Tetragonal WRu3AlGa from first principles

WRu3AlGa was modelled from WRu3Al2 (P4/mmm) by replacing 50% of the Al by Ga in an ordered pattern.

Method
Our DFT code relaxed the cell in PBEsol, with our DFT code's soft PAW datasets, plane waves to 420 eV, Gaussian smearing of 0.1 eV. That geometry also served for SCAN+rVV10 (VASP). A copy was also relaxed with the hybrid HSE06 (our DFT code) and the machine-learned potential PET-MAD-S 1.6.

Computing times, on virtual CPUs of a shared AMD EPYC server
Method | k-points | One run
PBEsol (our DFT code) | 7×7×7 | 53 s on 1 CPU
SCAN+rVV10 (VASP) | 7×7×7 | not given
r2SCAN (our DFT code) | 7×7×7 | 47 s on 1 CPU
HSE06 (our DFT code) | 7×7×7 | 47 s on 12 CPUs
HSE12s (our DFT code) | 7×7×7 | 52 s on 12 CPUs
PET-MAD-S 1.6 | n/a | under 1 s on 1 CPU
One run is the wall time to compute the 12-atom cell from scratch, at fixed geometry with those k-points, plus any analysis of its bands, orbitals and charges, which differs between methods.

PBEsol: This metal's shear constants change too much with the k-mesh or smearing to give. HSE06 tends to make a metal's bands too wide and its moments too large, so a GGA is often nearer to measurement. SCAN+rVV10 is the meta-GGA SCAN with nonlocal correlation for dispersion forces. The density of states is a broadened average over interpolated bands, and can be 20% or more from the value at the Fermi level itself.

Properties
Formation energy (eV/atom): PBEsol gives −0.360, HSE06 gives −0.517, PET-MAD-S 1.6 gives −0.391
Volume per atom (Å³): PBEsol gives 13.72, HSE06 gives 13.76, PET-MAD-S 1.6 gives 13.86
Bulk modulus (GPa): PBEsol gives 248, PET-MAD-S 1.6 gives 217
Density of states within 0.4 eV of E_F (states/eV per atom): PBEsol gives 0.56, HSE06 gives 0.34, SCAN+rVV10 gives 0.51

It has no band gap in PBEsol, and the states at the Fermi level are mainly Ru d and W d. It has none in HSE06 or HSE12s either.

Stability
At 0 K, PBEsol finds no imaginary vibration at the zone centre, though PET-MAD-S 1.6 finds it unstable, with imaginary vibration in a supercell of 48 atoms (down to 44i cm⁻¹).

Structure
Tetragonal, I4/mmm (No. 139), with a = 4.244 Å, c = 18.280 Å
Ga 4e (0, 0, 0.1715)
Al 4e (0, 0, 0.3285)
Ru 4d (0, 1/2, 1/4), 8g (0, 1/2, 0.0859)
W 2a (0, 0, 0), 2b (0, 0, 1/2)